Computed properties of Zr3WRu2Si3 (Amm2)

The starting structure is that of ZrRuSi (P-62m), with 1/3 of the Ru replaced by W in one ordered arrangement.

Method
PBE: plane-wave DFT (Quantum ESPRESSO), gave the structure
PET-OMat-S: machine-learned potential, relaxed for itself

Computing times, on virtual CPUs of a shared server
Method | k-points | One run
PBE (Quantum ESPRESSO) | 9×5×5 | 99 s on 6 CPUs
PET-OMat-S | n/a | under 1 s on 1 CPU
One run is the wall time to compute the 9-atom cell from scratch, at fixed geometry with those k-points, plus any analysis of its bands, orbitals and charges, which differs between methods.

The density of states is a broadened average over interpolated bands, and can be 20% or more from the value at the Fermi level itself.

Properties
Formation energy (eV/atom): PBE gives −0.830, PET-OMat-S gives −0.810
Volume per atom (Å³): PBE gives 16.28, PET-OMat-S gives 16.30
Bulk modulus (GPa): PET-OMat-S gives 183
Density of states at E_F (states/eV per atom): PBE gives 0.39

It has no band gap in PBE.

Stability
At 0 K, PET-OMat-S finds it unstable, with imaginary vibration in a supercell of 72 atoms (down to 87i cm⁻¹).

Structure
The crystal is orthorhombic (Amm2). Its primitive cell in fractional coordinates:
a, b, c = 3.537, 6.89, 6.89 Å; α, β, γ = 119.23°, 90°, 90°
Si 0.5 0.9915 0.9915
Si 0 0.3338 0.6693
Si 0 0.6693 0.3338
Zr 0.5 0.5904 0.5904
Zr 0.5 0.4104 0.0046
Zr 0.5 0.0046 0.4104
Ru 0 0.9999 0.7511
Ru 0 0.7511 0.9999
W 0 0.2489 0.2489